Relaxed structures: Ti2AgLi

The amount of Hf in Ti2AgLi was varied, by putting it in place of one Ti atom (next to 4 Li and 8 Ti) in cells of 32, 16 and 8 atoms. In each cell the atoms and the lattice relaxed.

Ti2AgLi (P4mm), relaxed in PBE:
{"group": "P4mm", "cell": {"a": 2.893, "c": 8.327}, "sites": [["Ag", "1b", 0.5, 0.5, 0.1228], ["Li", "1a", 0, 0, 0.8942], ["Ti", "1a", 0, 0, 0.3794], ["Ti", "1b", 0.5, 0.5, 0.6036]]}

Hf substituting for Ti (next to 4 Li and 8 Ti) in Ti2AgLi (P4mm), 6.25% Hf, relaxed in PBE:
{"group": "I4mm", "cell": {"a": 8.239, "c": 16.582}, "sites": [["Ag", "2a", 0, 0, 0.0621], ["Ag", "2a", 0, 0, 0.558], ["Ag", "4b", 0, 0.5, 0.0623], ["Ag", "8c", 0.2496, 0.2496, 0.0614], ["Hf", "2a", 0, 0, 0.309], ["Li", "8d", 0, 0.2488, 0.9478], ["Li", "8d", 0, 0.2562, 0.4492], ["Ti", "2a", 0, 0, 0.8009], ["Ti", "4b", 0, 0.5, 0.3005], ["Ti", "8c", 0.2463, 0.2463, 0.8009], ["Ti", "8d", 0, 0.2488, 0.6881], ["Ti", "8d", 0, 0.2511, 0.1888]]}

Hf substituting for Ti (next to 4 Li and 8 Ti) in Ti2AgLi (P4mm), 12.5% Hf, relaxed in PBE:
{"group": "I4mm", "cell": {"a": 5.86, "c": 16.526}, "sites": [["Ag", "2a", 0, 0, 0.3134], ["Ag", "2a", 0, 0, 0.8079], ["Ag", "4b", 0, 0.5, 0.3111], ["Hf", "2a", 0, 0, 0.5574], ["Li", "8c", 0.2453, 0.2453, 0.1994], ["Ti", "2a", 0, 0, 0.0506], ["Ti", "4b", 0, 0.5, 0.0504], ["Ti", "8c", 0.2478, 0.2478, 0.9375]]}

Hf substituting for Ti (next to 4 Li and 8 Ti) in Ti2AgLi (P4mm), 25% Hf, relaxed in PBE:
8
Lattice="2.9561 -2.9561 0 2.9561 2.9561 0 -2.9561 0 8.3044" pbc="T T T"
Ag 1.478 -1.478 1.014
Ag 1.478 1.478 1.034
Ti 0 0 3.088
Ti 2.956 0 3.088
Ti 1.478 -1.478 4.943
Hf 1.478 1.478 5.067
Li 0 0 7.492
Li 2.956 0 7.492
